Crystal record: Ti2Sn3C5 (R3m)

This crystal was built from Ti2Si3C5 (R3m; itself made from SiC by substitution) by replacing Si by Sn.

Method
r2SCAN: meta-GGA DFT (our DFT code), gave the structure
HSE06: hybrid DFT (our DFT code), at the r2SCAN geometry

Computing times, on virtual CPUs of a shared Intel Xeon server
Method | k-points | One run
r2SCAN (our DFT code) | 9×9×9 | 3.7 min on 1 CPU
MS2 (VASP) | 9×9×9 | not given
SCAN+rVV10 (VASP) | 9×9×9 | not given
HSE06 (our DFT code) | 5×5×5 | 2 min on 2 CPUs
DD-RSH-CAM (our DFT code) | 5×5×5 | 2.6 min on 2 CPUs
PBEsol+DMFT (w2dynamics) | 12×12×12 | not given
One run is the wall time to compute the 10-atom cell from scratch, at fixed geometry with those k-points, plus any analysis of its bands, orbitals and charges, which differs between methods. One run of DD-RSH-CAM (our DFT code) leaves out the run for its permittivity. DMFT's k-points and times are for primitive cells, which can have fewer atoms, and one run covers its bands and all the iterations of its loop.

The formation energy's elemental references include diamond-cubic C. For the thermal conductivity, force constants were fitted to randomly displaced supercells, with k-meshes of their own, for the phonons' Boltzmann equation with three-phonon, four-phonon and isotope scattering. The crystal is perfect, ordered and at its 0 K volume, and conduction and scattering by electrons are left out. With r2SCAN or PBEsol, half of about 90 measured crystals came within a fifth and nine in ten within a factor of 2, not counting the softest and most anharmonic, for which no value is given. A learned potential lacks long-range dipole forces, and is typically 10 to 25% from DFT.

Structure
The crystal is trigonal (R3m). Its primitive cell in extended XYZ format, in Å:
10
Lattice="-3.5258 0 0 1.7629 -3.0534 0 1.7629 1.0178 13.7108" pbc="T T T"
C 0 0 5.599
C -1.763 -1.018 2.679
C 1.763 -1.018 10.989
C 0 -2.036 8.584
C 0 -2.036 13.458
Sn 0 0 3.405
Sn -1.763 -1.018 0.473
Sn 0 -2.036 6.359
Ti 1.763 -1.018 9.019
Ti 0 -2.036 11.418

Properties
Property | Method and value
Band gap (eV) | r2SCAN gives 0.96, HSE06 gives 1.44
Formation energy (eV/atom) | r2SCAN gives 0.264
Volume per atom (Å³) | r2SCAN gives 14.76
Mean lattice thermal conductivity at 300 K (W/(m K)) | r2SCAN gives 62.8

In r2SCAN the gap is indirect; the valence edge is mainly C p; the conduction edge is mainly Ti d. The machine-learned potential PET-OMAD-S disagrees on the mean lattice thermal conductivity at 300 K, giving 44.4 W/(m K). PBEsol in our DFT code disagrees on the formation energy, giving 0.387 eV/atom. Dynamical mean-field theory (PBEsol+DMFT in w2dynamics; U = 3.7 eV and J = 0.57 eV on Ti d) describes the paramagnet at 600 K. Such results depend on U and J, and a gap is typically 0.6 eV off. The paramagnet is an insulator, whose states are 9% Ti d just below the gap and 75% just above. It has a gap of about 0.8 eV and no large unscreened d moment.

Stability
At 0 K, r2SCAN finds no imaginary vibration at the zone centre. In r2SCAN it is unstable against its elements.